Ag3GeF7 (R3m)

This crystal was derived from Ag3TiF7 (R3m) by replacing Ti by Ge.

How was it computed?
Structure relaxed by r2SCAN in the program VASP. Also run on that structure: the hybrid HSE06 (VASP). Relaxed separately: PBEsol (GPAW).

Computing times, on virtual CPUs of a shared Intel Xeon server
Method | k-points | One run
r2SCAN (VASP) | 5×5×5 | not given
PBEsol (GPAW) | 5×5×5 | 1.9 min on 2 CPUs
r2SCANh (VASP) | 3×3×3 | not given
HSE06 (VASP) | 3×3×3 | not given
HSE06+BSE (VASP) | 5×5×5 | not given
One run is the wall time to compute the 11-atom cell from scratch, at fixed geometry with those k-points, plus any analysis of its bands, orbitals and charges, which differs between methods. Semilocal runs correct the energies, forces and stresses of HSE06 (VASP) for a coarse k-mesh, and a single run's time leaves them out. The time of a method with +BSE in its name includes its semilocal bands and screening, but not the run whose gap it borrows.

Optical values are for the mean permittivity over polarisations, from direct transitions, broadened by 0.1 eV or more, and lack excitons, local fields and phonons. They have a k-mesh of their own, which can leave them a few per cent off. For HSE06 they come from the transitions of r2SCAN, all moved by the difference between the direct gaps, which can jump by a few tenths of an eV where that gap changes its k-point or its bands. The onset of absorption is not the band gap. In tests on known crystals, it was typically 23% too low in PBEsol and 8% too low in r2SCAN, but 9% too high with the hybrid HSE06. They have a k-mesh of their own (8×8×8), which can leave them a few per cent off. In tests on transparent crystals, the index at 589 nm was typically 11% too high in PBEsol and 6% too high in r2SCAN, and 3 or 4% off with the hybrid HSE06. The HSE06 k-mesh is coarse, which can put its gap about 0.05 eV off.

Where are the atoms?
The crystal is trigonal (R3m). Its primitive cell in fractional coordinates:
a, b, c = 5.251, 5.251, 5.251 Å; α, β, γ = 85.23°, 85.23°, 85.23°
F 0.4243 0.4243 0.4243
F 0.8723 0.5199 0.8723
F 0.8723 0.8723 0.5199
F 0.5199 0.8723 0.8723
F 0.4302 0.8677 0.4302
F 0.4302 0.4302 0.8677
F 0.8677 0.4302 0.4302
Ge 0.6273 0.6273 0.6273
Ag 0.1418 0.7187 0.1418
Ag 0.1418 0.1418 0.7187
Ag 0.7187 0.1418 0.1418

Ge has 7 F at 1.87 to 1.99 Å.

What does the calculation predict?
Property | r2SCAN | HSE06 | PBEsol
Band gap (eV) | 1.23 | 2.72 | 0.61
Formation energy (eV/atom) | −1.771 | n/a | −1.505
Volume per atom (Å³) | 13.03 | n/a | 12.90
Onset of strong absorption (10 per μm), in eV | n/a | 4.37 | 2.97
Reflectance at 589 nm (%) | 8.8 | 6.6 | 11.4
Refractive index at 589 nm | 1.84 | 1.69 | 1.99

In r2SCAN the gap is indirect; the valence edge is mainly Ag d. Excitons were added by the Bethe-Salpeter equation (HSE06+BSE, in VASP), on r2SCAN bands moved rigidly to the gap of HSE06. In tests, such excitons' binding energies lay 10 to 90% above those of published calculations. The ions are held still. In a polar crystal their screening weakens the real binding, at times severalfold if it is well under 1 eV. In HSE06+BSE, the lowest direct exciton's binding energy is 0.98 eV. The binding energy counts from the smallest direct gap, and that exciton is dark or weak.

What is known of its stability?
At 0 K, the machine-learned potential PET-MAD-S 1.6 finds no imaginary vibration at the zone centre.